Hexagonal Hf4N2AsTe from first principles

Hf4N2AsTe was derived from Hf4C2AsTe (P-6m2) by replacing C by N.

Structure relaxed by r2SCAN in a DFT program. Relaxed separately: PBEsol and the machine-learned potential SevenNet-l3i5.

Computing times, on virtual CPUs of a shared AMD EPYC server
Method | k-points | One run
r2SCAN | 13×13×3 | 83 s on 1 CPU
PBEsol | 13×13×3 | 49 s on 1 CPU
r2SCAN+D3(BJ) | 13×13×3 | 46 s on 1 CPU
HSE06 | 11×11×3 | 52 s on 8 CPUs
HSEsol | 11×11×3 | 50 s on 8 CPUs
SevenNet-l3i5 | n/a | under 1 s on 1 CPU
One run is the wall time to compute the 8-atom cell from scratch, at fixed geometry with those k-points, plus any analysis of its bands, orbitals and charges, which differs between methods.

The resistivity is only the part that phonons cause in a perfect, ordered crystal, by the Boltzmann equation with harmonic phonons and no thermal expansion. In tests, half of 74 compounds measured 1.1 to 2 times r2SCAN's value, or 1.2 to 2.1 times PBEsol's, in part from their defects. A quarter measured more, carbides often several times as much, and a few about a third less than was computed. Spin-orbit coupling is left out, and can matter with Hf: in tests with Ta, W, Re, Ir and Pt, leaving it out put the resistivity 4 to 36% low. The mean over directions is the inverse of the mean conductivity, and is near a polycrystal's value.

The crystal is hexagonal (P-6m2). Its primitive cell in fractional coordinates:
a, b, c = 3.452, 3.452, 12.505 Å; α, β, γ = 90°, 90°, 120°
N 0.6667 0.3333 0.2389
N 0.6667 0.3333 0.7611
As 0 0 0
Te 0.3333 0.6667 0.5
Hf 0 0 0.3289
Hf 0 0 0.6711
Hf 0.3333 0.6667 0.1471
Hf 0.3333 0.6667 0.8529

Property | r2SCAN | PBEsol | SevenNet-l3i5
Formation energy (eV/atom) | −1.248 | −1.260 | −1.215
Volume per atom (Å³) | 16.13 | 15.73 | 16.18
Resistivity from phonons at 300 K (mean over directions), in μΩ cm | 45.4 | 30.1 | n/a
Bulk modulus (GPa) | n/a | 175 | 156

It has no band gap in r2SCAN, and the states at the Fermi level are mainly Hf d. It has none in HSE06 or HSEsol either.

At 0 K, r2SCAN finds no imaginary vibration in a supercell of 256 atoms.